Computed properties of WTi5Al2 (P-4m2)

This crystal was derived from WMo5Al2 (P-4m2) by replacing Mo by Ti.

Method
Structure relaxed by r2SCAN in a DFT program. Relaxed separately: the hybrid HSE06, PBEsol and the machine-learned potential PET-OMat-S.

Computing times, on virtual CPUs of a shared AMD EPYC server
Method | k-points | One run
r2SCAN | 8×8×8 | 1.9 min on 2 CPUs
PBEsol | 8×8×8 | 2.5 min on 1 CPU
r2SCAN+D3(BJ) | 8×8×8 | 3 min on 1 CPU
HSEsol | 7×7×7 | 2.3 min on 8 CPUs
HSE06 | 7×7×7 | 2.4 min on 8 CPUs
PET-OMat-S | n/a | under 1 s on 1 CPU
One run is the wall time to compute the 8-atom cell from scratch, at fixed geometry with those k-points, plus any analysis of its bands, orbitals and charges, which differs between methods.

r2SCAN tends to overstate a metal's moments. HSE06 tends to make a metal's bands too wide and its moments too large, so a GGA is often nearer to measurement. The density of states is a broadened average over interpolated bands, and can be 20% or more from the value at the Fermi level itself. The spins were started parallel, and another order may lie lower.

Structure
The crystal is tetragonal, P-4m2 (No. 115), with a = 5.058 Å, c = 5.100 Å. Its sites are Al 2g (1/2, 0, 0.248); Ti 1d (0, 0, 1/2), 4k (0.247, 1/2, 0.239); W 1a (0, 0, 0).

Stability
At 0 K, PET-OMat-S finds no imaginary vibration in a supercell of 64 atoms.

Properties
Property | Method and value
Formation energy (eV/atom) | r2SCAN gives −0.211, PBEsol gives −0.197, PET-OMat-S gives −0.210
Spin moment per atom (μB) | r2SCAN gives 0.27, HSE06 gives 0.68, PBEsol gives 0.00
Volume per atom (Å³) | r2SCAN gives 16.31, PBEsol gives 15.89, PET-OMat-S gives 16.36
Bulk modulus (GPa) | PET-OMat-S gives 125
Density of states at E_F (states/eV per atom) | r2SCAN gives 1.12, HSE06 gives 0.66, PBEsol gives 1.52

It has no band gap in r2SCAN, and the states at the Fermi level are mainly Ti d. It has none in HSEsol or HSE06 either.